Relaxed structures: Ga2Al3P4As

Films of Ga2Al3P4As with (010) faces were cut to different thicknesses. Each has the bulk's composition, and bare surfaces. Indices refer to the conventional cell of the ordered crystal (Imm2). On the tetragonal axes of the simpler crystal in which Al and Ga aren't told apart, (010) is of the type {100}. The in-plane lattice was held at the bulk's, and all atoms relaxed.

Ga2Al3P4As (Imm2), relaxed in HSE06 (VASP):
{"group": "Imm2", "cell": {"a": 3.89, "b": 3.89, "c": 27.499}, "sites": [["Al", "2a", 0, 0, 0.2028], ["Al", "2a", 0, 0, 0.5971], ["Al", "2a", 0, 0, 0.8015], ["As", "2b", 0, 0.5, 0.1499], ["Ga", "2a", 0, 0, 0.4001], ["Ga", "2a", 0, 0, 0.9985], ["P", "2b", 0, 0.5, 0.3507], ["P", "2b", 0, 0.5, 0.5479], ["P", "2b", 0, 0.5, 0.7522], ["P", "2b", 0, 0.5, 0.9493]]}

Ga2Al3P4As (Imm2), relaxed in MS1 (VASP):
{"group": "Imm2", "cell": {"a": 3.906, "b": 3.911, "c": 27.628}, "sites": [["Al", "2a", 0, 0, 0.1982], ["Al", "2a", 0, 0, 0.4035], ["Al", "2a", 0, 0, 0.7975], ["As", "2b", 0, 0.5, 0.3506], ["Ga", "2a", 0, 0, 0.0017], ["Ga", "2a", 0, 0, 0.5988], ["P", "2b", 0, 0.5, 0.1488], ["P", "2b", 0, 0.5, 0.5504], ["P", "2b", 0, 0.5, 0.7479], ["P", "2b", 0, 0.5, 0.9526]]}

The (010) surface of Ga2Al3P4As (Imm2), 3.9 Å film, relaxed in HSE06 (VASP):
20
Lattice="27.5248 0 0 0 3.8877 0 0 0 14.9452" pbc="T T F"
As 23.478 0 5.814
P 7.369 0 6.308
P 12.289 0 6.471
P 18.334 0 6.477
P 1.56 0 6.625
Al 24.423 1.944 6.868
Ga 13.348 1.944 7.178
Al 8.135 1.944 7.343
Ga 2.563 1.944 7.388
Al 19.244 1.944 7.356
Al 5.481 0 7.59
Ga 16.326 0 7.557
Al 21.897 0 7.602
Ga 27.11 0 7.767
Al 10.661 0 8.077
P 15.322 1.944 8.32
P 4.572 1.944 8.468
P 26.052 1.944 8.475
P 21.132 1.944 8.637
As 9.715 1.944 9.132

The (010) surface of Ga2Al3P4As (Imm2), 3.9 Å film, relaxed in PBEsol (VASP):
20
Lattice="27.4722 0 0 0 3.89 0 0 0 14.9452" pbc="T T F"
As 23.353 0 5.782
P 7.415 0 6.199
P 12.214 0 6.487
P 18.407 0 6.496
P 1.586 0 6.758
Al 24.279 1.945 6.877
Ga 13.282 1.945 7.165
Al 8.094 1.945 7.316
Al 19.268 1.945 7.438
Al 5.532 0 7.507
Ga 16.332 0 7.452
Ga 2.596 1.945 7.494
Al 21.83 0 7.629
Ga 27.018 0 7.78
Al 10.542 0 8.068
P 15.322 1.945 8.187
P 4.671 1.945 8.449
P 25.95 1.945 8.458
P 21.151 1.945 8.746
As 9.617 1.945 9.163

The (010) surface of Ga2Al3P4As (Imm2), 3.9 Å film, relaxed in r2SCAN (VASP):
20
Lattice="27.4979 0 0 0 3.8936 0 0 0 14.9452" pbc="T T F"
As 23.435 0 5.818
P 7.374 0 6.288
P 12.265 0 6.487
P 18.337 0 6.505
P 1.56 0 6.666
Al 24.386 1.947 6.854
Ga 13.325 1.947 7.17
Al 8.132 1.947 7.319
Ga 2.563 1.947 7.409
Al 19.238 1.947 7.377
Ga 16.312 0 7.536
Al 5.489 0 7.568
Al 21.88 0 7.626
Ga 27.074 0 7.776
Al 10.637 0 8.091
P 15.309 1.947 8.279
P 4.589 1.947 8.44
P 26.014 1.947 8.458
P 21.123 1.947 8.657
As 9.686 1.947 9.127

The (010) surface of Ga2Al3P4As (Imm2), 5.8 Å film, relaxed in HSE06 (VASP):
30
Lattice="27.5248 0 0 0 3.8877 0 0 0 16.8904" pbc="T T F"
As 23.367 0 6.222
P 1.358 0 6.318
P 6.808 0 6.336
P 12.463 0 6.337
P 17.924 0 6.315
Al 7.964 1.944 6.841
Al 19.07 1.944 6.85
Ga 2.525 1.944 6.853
Ga 13.628 1.944 6.87
Al 24.606 1.944 6.854
Ga 0.219 0 8.445
Al 5.661 0 8.445
Al 11.312 0 8.445
Ga 16.783 0 8.445
Al 22.207 0 8.445
P 4.269 1.944 8.445
As 9.813 1.944 8.445
P 15.387 1.944 8.445
P 20.808 1.944 8.445
P 26.344 1.944 8.445
Ga 2.525 1.944 10.038
Al 7.964 1.944 10.049
Ga 13.628 1.944 10.02
Al 19.07 1.944 10.041
Al 24.606 1.944 10.037
P 1.358 0 10.573
P 6.808 0 10.554
P 12.463 0 10.553
P 17.924 0 10.575
As 23.367 0 10.668

The (010) surface of Ga2Al3P4As (Imm2), 5.8 Å film, relaxed in PBEsol (VASP):
30
Lattice="27.4722 0 0 0 3.89 0 0 0 16.8904" pbc="T T F"
As 23.317 0 6.206
P 1.346 0 6.312
P 6.777 0 6.322
P 12.447 0 6.325
P 17.869 0 6.307
Ga 2.508 1.945 6.868
Al 7.935 1.945 6.859
Ga 13.602 1.945 6.888
Al 19.022 1.945 6.864
Al 24.56 1.945 6.869
Ga 0.242 0 8.445
Al 5.657 0 8.445
Al 11.323 0 8.445
Ga 16.765 0 8.445
Al 22.186 0 8.445
P 4.261 1.945 8.445
As 9.811 1.945 8.445
P 15.371 1.945 8.445
P 20.78 1.945 8.445
P 26.319 1.945 8.445
Ga 2.508 1.945 10.022
Al 7.935 1.945 10.032
Ga 13.602 1.945 10.002
Al 19.022 1.945 10.026
Al 24.56 1.945 10.021
P 1.346 0 10.578
P 6.777 0 10.568
P 12.447 0 10.566
P 17.869 0 10.583
As 23.317 0 10.684

The (010) surface of Ga2Al3P4As (Imm2), 5.8 Å film, relaxed in r2SCAN (VASP):
30
Lattice="27.4979 0 0 0 3.8936 0 0 0 16.8904" pbc="T T F"
As 23.354 0 6.225
P 1.351 0 6.319
P 6.801 0 6.342
P 12.457 0 6.344
P 17.911 0 6.319
Al 7.951 1.947 6.838
Al 19.052 1.947 6.845
Al 24.588 1.947 6.848
Ga 2.513 1.947 6.851
Ga 13.615 1.947 6.876
Ga 0.219 0 8.445
Al 5.643 0 8.445
Al 11.299 0 8.445
Ga 16.77 0 8.445
Al 22.184 0 8.445
P 4.255 1.947 8.445
As 9.801 1.947 8.445
P 15.377 1.947 8.445
P 20.787 1.947 8.445
P 26.322 1.947 8.445
Ga 2.513 1.947 10.04
Ga 13.615 1.947 10.014
Al 19.052 1.947 10.046
Al 24.588 1.947 10.042
Al 7.951 1.947 10.052
P 6.801 0 10.548
P 12.457 0 10.547
P 1.351 0 10.571
P 17.911 0 10.572
As 23.354 0 10.665

The (010) surface of Ga2Al3P4As (Imm2), 7.8 Å film, relaxed in HSE06 (VASP):
40
Lattice="27.5248 0 0 0 3.8877 0 0 0 18.8356" pbc="T T F"
P 6.768 0 6.24
P 12.5 0 6.227
P 17.948 0 6.33
As 23.373 0 6.29
P 1.32 0 6.366
Al 7.883 1.944 6.836
Ga 13.597 1.944 6.89
Ga 2.452 1.944 6.979
Al 19.028 1.944 7.002
Al 24.537 1.944 7.069
Al 11.223 0 8.207
Al 5.594 0 8.281
Ga 16.677 0 8.327
Ga 0.135 0 8.417
Al 22.114 0 8.401
As 9.754 1.944 8.357
P 4.235 1.944 8.473
P 15.311 1.944 8.457
P 20.746 1.944 8.574
P 26.291 1.944 8.602
P 12.529 0 10.234
P 6.983 0 10.262
P 1.549 0 10.379
P 17.998 0 10.363
Al 8.352 1.944 10.435
Ga 13.897 1.944 10.419
As 23.516 0 10.478
Ga 2.915 1.944 10.509
Al 19.356 1.944 10.555
Al 24.986 1.944 10.628
Al 5.265 0 11.834
Al 10.775 0 11.766
Ga 16.215 0 11.857
Ga 27.359 0 11.945
Al 21.645 0 12
P 4.186 1.944 12.506
As 9.611 1.944 12.545
P 15.082 1.944 12.469
P 20.531 1.944 12.596
P 26.263 1.944 12.609

The (010) surface of Ga2Al3P4As (Imm2), 7.8 Å film, relaxed in PBEsol (VASP):
40
Lattice="27.4722 0 0 0 3.89 0 0 0 18.8356" pbc="T T F"
P 6.751 0 6.236
P 12.483 0 6.233
P 17.878 0 6.328
As 23.322 0 6.257
P 1.324 0 6.36
Al 7.859 1.945 6.874
Ga 13.564 1.945 6.926
Ga 2.446 1.945 6.997
Al 18.959 1.945 7.024
Al 24.48 1.945 7.078
Al 11.224 0 8.228
Al 5.59 0 8.287
Ga 16.642 0 8.338
Ga 0.147 0 8.407
Al 22.078 0 8.379
As 9.749 1.945 8.383
P 4.232 1.945 8.48
P 15.286 1.945 8.475
P 20.71 1.945 8.567
P 26.262 1.945 8.586
P 6.974 0 10.268
P 12.526 0 10.25
P 1.55 0 10.36
P 17.968 0 10.355
Ga 13.883 1.945 10.428
As 23.485 0 10.453
Ga 2.905 1.945 10.497
Al 8.342 1.945 10.456
Al 19.327 1.945 10.549
Al 24.96 1.945 10.608
Al 5.223 0 11.811
Al 10.744 0 11.758
Ga 16.182 0 11.839
Ga 27.3 0 11.91
Al 21.595 0 11.962
P 4.142 1.945 12.508
P 15.06 1.945 12.476
As 9.586 1.945 12.579
P 20.487 1.945 12.599
P 26.219 1.945 12.602

The (010) surface of Ga2Al3P4As (Imm2), 7.8 Å film, relaxed in r2SCAN (VASP):
40
Lattice="27.4979 0 0 0 3.8936 0 0 0 18.8356" pbc="T T F"
P 12.492 0 6.242
P 6.765 0 6.251
P 17.918 0 6.34
As 23.354 0 6.292
P 1.321 0 6.37
Al 7.878 1.947 6.83
Ga 13.585 1.947 6.895
Ga 2.452 1.947 6.971
Al 18.998 1.947 6.992
Al 24.523 1.947 7.05
Al 11.213 0 8.22
Al 5.586 0 8.287
Ga 16.655 0 8.337
Ga 0.139 0 8.419
Al 22.089 0 8.399
As 9.744 1.947 8.356
P 4.23 1.947 8.467
P 15.296 1.947 8.459
P 20.72 1.947 8.561
P 26.27 1.947 8.589
P 12.521 0 10.246
P 6.971 0 10.275
P 1.547 0 10.377
P 17.979 0 10.368
Al 8.34 1.947 10.437
Ga 13.888 1.947 10.417
As 23.493 0 10.479
Ga 2.907 1.947 10.498
Al 19.335 1.947 10.548
Al 24.962 1.947 10.615
Al 5.25 0 11.843
Al 10.774 0 11.786
Ga 16.201 0 11.864
Ga 27.334 0 11.94
Al 21.627 0 12.006
P 4.169 1.947 12.496
As 9.605 1.947 12.544
P 15.07 1.947 12.465
P 20.514 1.947 12.584
P 26.241 1.947 12.594
